Relaxed structures: C3N

One point defect at a time was put into C3N: C vacancy (site 1 of 2); N vacancy; C-on-N antisite. The perfect cell has 32 atoms. Its lattice was held, and the atoms relaxed.

C3N (Cmmm), relaxed in r2SCAN+D3(BJ):
{"group": "Cmmm", "cell": {"a": 4.254, "b": 7.362, "c": 6.399}, "sites": [["C", "4g", 0.1674, 0, 0], ["C", "8p", 0.1663, 0.3337, 0], ["N", "4j", 0, 0.4257, 0.5]]}

C3N (Cmmm), relaxed in r2SCAN+D4:
{"group": "Cmmm", "cell": {"a": 4.252, "b": 7.358, "c": 6.43}, "sites": [["C", "4g", 0.1674, 0, 0], ["C", "8p", 0.1663, 0.3337, 0], ["N", "4j", 0, 0.4256, 0.5]]}

A neutral C vacancy (site 1 of 2) in C3N (Cmmm), 32-atom cell, spin-polarized, relaxed in r2SCAN+D3(BJ):
{"group": "Fmm2", "cell": {"a": 12.798, "b": 14.724, "c": 8.508}, "sites": [["C", "4a", 0, 0, 0.4165], ["C", "4a", 0, 0, 0.5846], ["C", "4a", 0, 0, 0.9216], ["C", "8c", 0, 0.0822, 0.6702], ["C", "8c", 0, 0.0825, 0.8403], ["C", "8c", 0, 0.0829, 0.3311], ["C", "8c", 0, 0.089, 0.1667], ["C", "8c", 0, 0.1652, 0.5854], ["C", "8c", 0, 0.166, 0.4175], ["C", "8c", 0, 0.1679, 0.9178], ["C", "8c", 0, 0.1687, 0.0843], ["C", "8c", 0, 0.2483, 0.668], ["C", "8c", 0, 0.25, 0.8347], ["N", "16e", 0.2494, 0.0372, 0.2438], ["N", "16e", 0.2498, 0.2128, 0.4965]]}

A neutral C vacancy (site 1 of 2) in C3N (Cmmm), 32-atom cell, spin-polarized, relaxed in rVV10:
{"group": "Fmm2", "cell": {"a": 12.634, "b": 14.806, "c": 8.556}, "sites": [["C", "4a", 0, 0, 0.4162], ["C", "4a", 0, 0, 0.5841], ["C", "4a", 0, 0, 0.9247], ["C", "8c", 0, 0.0822, 0.6705], ["C", "8c", 0, 0.0823, 0.8408], ["C", "8c", 0, 0.0827, 0.3298], ["C", "8c", 0, 0.0886, 0.1652], ["C", "8c", 0, 0.1651, 0.5849], ["C", "8c", 0, 0.1659, 0.4167], ["C", "8c", 0, 0.168, 0.9171], ["C", "8c", 0, 0.1685, 0.0835], ["C", "8c", 0, 0.2484, 0.6673], ["C", "8c", 0, 0.25, 0.334], ["N", "16e", 0.2496, 0.0373, 0.2459], ["N", "16e", 0.2499, 0.2127, 0.997]]}

A neutral C vacancy (site 1 of 2) in C3N (Cmmm), 32-atom cell, spin-polarized, relaxed in r2SCAN+D4:
{"group": "Fmm2", "cell": {"a": 12.861, "b": 14.716, "c": 8.504}, "sites": [["C", "4a", 0, 0, 0.4168], ["C", "4a", 0, 0, 0.5848], ["C", "4a", 0, 0, 0.9221], ["C", "8c", 0, 0.0822, 0.6705], ["C", "8c", 0, 0.0825, 0.8406], ["C", "8c", 0, 0.0829, 0.3313], ["C", "8c", 0, 0.089, 0.1668], ["C", "8c", 0, 0.1652, 0.5856], ["C", "8c", 0, 0.166, 0.4177], ["C", "8c", 0, 0.168, 0.918], ["C", "8c", 0, 0.1687, 0.0845], ["C", "8c", 0, 0.2483, 0.6682], ["C", "8c", 0, 0.25, 0.8349], ["N", "16e", 0.2494, 0.0372, 0.2433], ["N", "16e", 0.2498, 0.2128, 0.4957]]}

A neutral N vacancy in C3N (Cmmm), 32-atom cell, spin-polarized, relaxed in r2SCAN+D3(BJ):
{"group": "Fmm2", "cell": {"a": 8.508, "b": 12.798, "c": 14.724}, "sites": [["C", "16e", 0.0831, 0.2493, 0.0845], ["C", "16e", 0.0832, 0.2493, 0.9182], ["C", "16e", 0.0837, 0.25, 0.7513], ["C", "16e", 0.1663, 0.2495, 0.0013], ["C", "16e", 0.1668, 0.2498, 0.1682], ["C", "16e", 0.1669, 0.2498, 0.8345], ["N", "4a", 0, 0, 0.4644], ["N", "4a", 0, 0, 0.5387], ["N", "4a", 0, 0, 0.9958], ["N", "8d", 0.2212, 0, 0.2183], ["N", "8d", 0.2218, 0, 0.785]]}

A neutral N vacancy in C3N (Cmmm), 32-atom cell, spin-polarized, relaxed in r2SCAN+D4:
{"group": "Fmm2", "cell": {"a": 8.504, "b": 12.861, "c": 14.716}, "sites": [["C", "16e", 0.0831, 0.2493, 0.0844], ["C", "16e", 0.0832, 0.2493, 0.9181], ["C", "16e", 0.0837, 0.25, 0.2513], ["C", "16e", 0.1663, 0.2495, 0.0013], ["C", "16e", 0.1668, 0.2498, 0.1681], ["C", "16e", 0.1669, 0.2498, 0.8344], ["N", "4a", 0, 0, 0.4645], ["N", "4a", 0, 0, 0.5388], ["N", "4a", 0, 0, 0.9964], ["N", "8d", 0.2211, 0, 0.785], ["N", "8d", 0.2214, 0, 0.2185]]}

A neutral C-on-N antisite in C3N (Cmmm), 32-atom cell, spin-polarized, relaxed in r2SCAN+D3(BJ):
{"group": "Fmm2", "cell": {"a": 8.508, "b": 12.798, "c": 14.724}, "sites": [["C", "4a", 0, 0, 0.9663], ["C", "16e", 0.0833, 0.2498, 0.5836], ["C", "16e", 0.0834, 0.2498, 0.7503], ["C", "16e", 0.0834, 0.2497, 0.917], ["C", "16e", 0.1666, 0.2499, 0.6669], ["C", "16e", 0.1666, 0.2499, 0.8336], ["C", "16e", 0.1667, 0.25, 0.0003], ["N", "4a", 0, 0, 0.0457], ["N", "4a", 0, 0, 0.4599], ["N", "4a", 0, 0, 0.5342], ["N", "8d", 0.2003, 0, 0.2705], ["N", "8d", 0.2007, 0, 0.7231]]}

A neutral C-on-N antisite in C3N (Cmmm), 32-atom cell, spin-polarized, relaxed in rVV10:
{"group": "Fmm2", "cell": {"a": 8.556, "b": 12.634, "c": 14.806}, "sites": [["C", "4a", 0, 0, 0.9675], ["C", "16e", 0.0833, 0.2497, 0.5828], ["C", "16e", 0.0834, 0.2498, 0.9162], ["C", "16e", 0.0834, 0.2499, 0.7495], ["C", "16e", 0.1666, 0.2498, 0.6661], ["C", "16e", 0.1666, 0.25, 0.8329], ["C", "16e", 0.1667, 0.25, 0.4995], ["N", "4a", 0, 0, 0.0472], ["N", "4a", 0, 0, 0.4617], ["N", "4a", 0, 0, 0.5364], ["N", "8d", 0.2057, 0, 0.7215], ["N", "8d", 0.2105, 0, 0.2783]]}

A neutral C-on-N antisite in C3N (Cmmm), 32-atom cell, spin-polarized, relaxed in r2SCAN+D4:
{"group": "Fmm2", "cell": {"a": 8.504, "b": 12.861, "c": 14.716}, "sites": [["C", "4a", 0, 0, 0.9663], ["C", "16e", 0.0833, 0.2499, 0.5836], ["C", "16e", 0.0834, 0.2498, 0.7503], ["C", "16e", 0.0834, 0.2496, 0.917], ["C", "16e", 0.1666, 0.2499, 0.6669], ["C", "16e", 0.1666, 0.2499, 0.8337], ["C", "16e", 0.1667, 0.25, 0.0003], ["N", "4a", 0, 0, 0.0458], ["N", "4a", 0, 0, 0.4599], ["N", "4a", 0, 0, 0.5342], ["N", "8d", 0.1993, 0, 0.2699], ["N", "8d", 0.2001, 0, 0.7235]]}
